Relaxed structures: ZrRhGa

The crystal structure of ZrRhGa was changed from P-62m to P-6m2, P63/mmc or Pnma. The composition was held, and the atoms and the lattice relaxed within each structure's symmetry.

ZrRhGa (P-62m), relaxed in vdW-DF-cx (VASP) (doubtful: the k-mesh, or the interpolation on it, may be too coarse):
{"group": "P-62m", "cell": {"a": 7.23, "c": 3.3}, "sites": [["Ga", "3g", 0, 0.2732, 0.5], ["Rh", "1a", 0, 0, 0], ["Rh", "2d", "1/3", "2/3", 0.5], ["Zr", "3f", 0, 0.6071, 0]]}

ZrRhGa (P-62m), relaxed in r2SCAN+SOC (our DFT code) (doubtful: the k-mesh, or the interpolation on it, may be too coarse):
{"group": "P-62m", "cell": {"a": 7.257, "c": 3.328}, "sites": [["Ga", "3g", 0, 0.2719, 0.5], ["Rh", "1a", 0, 0, 0], ["Rh", "2d", "1/3", "2/3", 0.5], ["Zr", "3f", 0, 0.6061, 0]]}

ZrRhGa (P-62m), relaxed in OFR2 (VASP) (doubtful: the k-mesh, or the interpolation on it, may be too coarse):
{"group": "P-62m", "cell": {"a": 7.216, "c": 3.309}, "sites": [["Ga", "3g", 0, 0.2725, 0.5], ["Rh", "1a", 0, 0, 0], ["Rh", "2d", "1/3", "2/3", 0.5], ["Zr", "3f", 0, 0.6069, 0]]}

ZrRhGa (P-62m), relaxed in HSE06 (our DFT code) (doubtful: the k-mesh, or the interpolation on it, may be too coarse):
{"group": "P-62m", "cell": {"a": 7.288, "c": 3.275}, "sites": [["Ga", "3g", 0, 0.2728, 0.5], ["Rh", "1a", 0, 0, 0], ["Rh", "2d", "1/3", "2/3", 0.5], ["Zr", "3f", 0, 0.6066, 0]]}

ZrRhGa (P-62m), relaxed in HISS (our DFT code) (doubtful: the k-mesh, or the interpolation on it, may be too coarse):
{"group": "P-62m", "cell": {"a": 7.356, "c": 3.174}, "sites": [["Ga", "3g", 0, 0.2789, 0.5], ["Rh", "1a", 0, 0, 0], ["Rh", "2d", "1/3", "2/3", 0.5], ["Zr", "3f", 0, 0.6123, 0]]}

ZrRhGa (P-62m), relaxed in vdW-DF-C09 (SIESTA) (doubtful: the k-mesh, or the interpolation on it, may be too coarse):
{"group": "P-62m", "cell": {"a": 7.254, "c": 3.293}, "sites": [["Ga", "3g", 0, 0.2742, 0.5], ["Rh", "1a", 0, 0, 0], ["Rh", "2d", "1/3", "2/3", 0.5], ["Zr", "3f", 0, 0.6078, 0]]}

ZrRhGa (P-6m2), relaxed in PBEsol (our DFT code):
{"group": "P-6m2", "cell": {"a": 4.35, "c": 3.01}, "sites": [["Ga", "1f", "2/3", "1/3", 0.5], ["Rh", "1d", "1/3", "2/3", 0.5], ["Zr", "1a", 0, 0, 0]]}

ZrRhGa (P-6m2), relaxed in vdW-DF-cx (VASP):
{"group": "P-6m2", "cell": {"a": 4.358, "c": 3.012}, "sites": [["Ga", "1f", "2/3", "1/3", 0.5], ["Rh", "1d", "1/3", "2/3", 0.5], ["Zr", "1a", 0, 0, 0]]}

ZrRhGa (P-6m2), relaxed in r2SCAN+SOC (our DFT code):
{"group": "P-6m2", "cell": {"a": 4.364, "c": 3.063}, "sites": [["Ga", "1f", "2/3", "1/3", 0.5], ["Rh", "1d", "1/3", "2/3", 0.5], ["Zr", "1a", 0, 0, 0]]}

ZrRhGa (P-6m2), relaxed in OFR2 (VASP):
{"group": "P-6m2", "cell": {"a": 4.349, "c": 3.031}, "sites": [["Ga", "1f", "2/3", "1/3", 0.5], ["Rh", "1d", "1/3", "2/3", 0.5], ["Zr", "1a", 0, 0, 0]]}

ZrRhGa (P-6m2), relaxed in HSE06 (our DFT code):
{"group": "P-6m2", "cell": {"a": 4.346, "c": 3.076}, "sites": [["Ga", "1f", "2/3", "1/3", 0.5], ["Rh", "1d", "1/3", "2/3", 0.5], ["Zr", "1a", 0, 0, 0]]}

ZrRhGa (P-6m2), relaxed in HISS (our DFT code):
{"group": "P-6m2", "cell": {"a": 4.331, "c": 3.076}, "sites": [["Ga", "1f", "2/3", "1/3", 0.5], ["Rh", "1d", "1/3", "2/3", 0.5], ["Zr", "1a", 0, 0, 0]]}

ZrRhGa (P-6m2), relaxed in vdW-DF-C09 (SIESTA):
{"group": "P-6m2", "cell": {"a": 4.377, "c": 3.0}, "sites": [["Ga", "1f", "2/3", "1/3", 0.5], ["Rh", "1d", "1/3", "2/3", 0.5], ["Zr", "1a", 0, 0, 0]]}

ZrRhGa (P63/mmc), unstable to distortion according to a learned potential, relaxed in PBEsol (our DFT code):
{"group": "P6_3/mmc", "cell": {"a": 4.46, "c": 5.582}, "sites": [["Ga", "2d", "1/3", "2/3", 0.75], ["Rh", "2c", "1/3", "2/3", 0.25], ["Zr", "2a", 0, 0, 0]]}

ZrRhGa (P63/mmc), unstable to distortion according to a learned potential, relaxed in vdW-DF-cx (VASP):
{"group": "P6_3/mmc", "cell": {"a": 4.468, "c": 5.587}, "sites": [["Ga", "2d", "1/3", "2/3", 0.75], ["Rh", "2c", "1/3", "2/3", 0.25], ["Zr", "2a", 0, 0, 0]]}

ZrRhGa (P63/mmc), unstable to distortion according to a learned potential, relaxed in r2SCAN+SOC (our DFT code):
{"group": "P6_3/mmc", "cell": {"a": 4.457, "c": 5.752}, "sites": [["Ga", "2d", "1/3", "2/3", 0.75], ["Rh", "2c", "1/3", "2/3", 0.25], ["Zr", "2a", 0, 0, 0]]}

ZrRhGa (P63/mmc), unstable to distortion according to a learned potential, relaxed in OFR2 (VASP):
{"group": "P6_3/mmc", "cell": {"a": 4.457, "c": 5.62}, "sites": [["Ga", "2d", "1/3", "2/3", 0.75], ["Rh", "2c", "1/3", "2/3", 0.25], ["Zr", "2a", 0, 0, 0]]}

ZrRhGa (P63/mmc), unstable to distortion according to a learned potential, relaxed in HSE06 (our DFT code):
{"group": "P6_3/mmc", "cell": {"a": 4.481, "c": 5.622}, "sites": [["Ga", "2d", "1/3", "2/3", 0.75], ["Rh", "2c", "1/3", "2/3", 0.25], ["Zr", "2a", 0, 0, 0]]}

ZrRhGa (P63/mmc), unstable to distortion according to a learned potential, relaxed in HISS (our DFT code):
{"group": "P6_3/mmc", "cell": {"a": 4.372, "c": 6.002}, "sites": [["Ga", "2d", "1/3", "2/3", 0.75], ["Rh", "2c", "1/3", "2/3", 0.25], ["Zr", "2a", 0, 0, 0]]}

ZrRhGa (P63/mmc), unstable to distortion according to a learned potential, relaxed in vdW-DF-C09 (SIESTA):
{"group": "P6_3/mmc", "cell": {"a": 4.474, "c": 5.614}, "sites": [["Ga", "2d", "1/3", "2/3", 0.75], ["Rh", "2c", "1/3", "2/3", 0.25], ["Zr", "2a", 0, 0, 0]]}

ZrRhGa (Pnma), relaxed in PBEsol (our DFT code):
{"group": "Pnma", "cell": {"a": 6.536, "b": 4.195, "c": 7.274}, "sites": [["Ga", "4c", 0.2212, 0.25, 0.3912], ["Rh", "4c", 0.1598, 0.75, 0.5638], ["Zr", "4c", 0.0023, 0.25, 0.8009]]}

ZrRhGa (Pnma), relaxed in vdW-DF-cx (VASP):
{"group": "Pnma", "cell": {"a": 6.537, "b": 4.198, "c": 7.294}, "sites": [["Ga", "4c", 0.2214, 0.25, 0.3916], ["Rh", "4c", 0.1608, 0.75, 0.5644], ["Zr", "4c", 0.0015, 0.25, 0.8014]]}

ZrRhGa (Pnma), relaxed in r2SCAN+SOC (our DFT code):
{"group": "Pnma", "cell": {"a": 6.601, "b": 4.234, "c": 7.292}, "sites": [["Ga", "4c", 0.2188, 0.25, 0.391], ["Rh", "4c", 0.1605, 0.75, 0.5626], ["Zr", "4c", 0.0053, 0.25, 0.8003]]}

ZrRhGa (Pnma), relaxed in OFR2 (VASP):
{"group": "Pnma", "cell": {"a": 6.547, "b": 4.201, "c": 7.275}, "sites": [["Ga", "4c", 0.2201, 0.25, 0.3919], ["Rh", "4c", 0.1607, 0.75, 0.5641], ["Zr", "4c", 0.0034, 0.25, 0.8002]]}

ZrRhGa (Pnma), relaxed in HSE06 (our DFT code):
{"group": "Pnma", "cell": {"a": 6.6, "b": 4.259, "c": 7.236}, "sites": [["Ga", "4c", 0.2172, 0.25, 0.3882], ["Rh", "4c", 0.1597, 0.75, 0.5575], ["Zr", "4c", 0.0095, 0.25, 0.7998]]}

ZrRhGa (Pnma), relaxed in HISS (our DFT code):
{"group": "Pnma", "cell": {"a": 6.561, "b": 4.237, "c": 7.26}, "sites": [["Ga", "4c", 0.2178, 0.25, 0.3876], ["Rh", "4c", 0.16, 0.75, 0.556], ["Zr", "4c", 0.007, 0.25, 0.7979]]}

ZrRhGa (Pnma), relaxed in vdW-DF-C09 (SIESTA):
{"group": "Pnma", "cell": {"a": 6.503, "b": 4.164, "c": 7.433}, "sites": [["Ga", "4c", 0.2282, 0.25, 0.3938], ["Rh", "4c", 0.1601, 0.75, 0.5675], ["Zr", "4c", 0.0069, 0.75, 0.2044]]}
